Relaxed structures: In2SbAs

In In2SbAs at 4 GPa, every In atom was replaced by Al or Ga. Each began in the structure of In2SbAs, and the atoms and the lattice relaxed at 4 GPa within its symmetry.

Al2SbAs (P-4m2), at 4 GPa, relaxed in PBE (VASP):
{"group": "P-4m2", "cell": {"a": 4.147, "c": 5.858}, "sites": [["Al", "2g", 0, 0.5, 0.2698], ["As", "1c", 0.5, 0.5, 0.5], ["Sb", "1a", 0, 0, 0]]}

Ga2SbAs (P-4m2), at 4 GPa, relaxed in PBE (VASP):
{"group": "P-4m2", "cell": {"a": 4.144, "c": 5.849}, "sites": [["As", "1c", 0.5, 0.5, 0.5], ["Ga", "2g", 0, 0.5, 0.2679], ["Sb", "1a", 0, 0, 0]]}
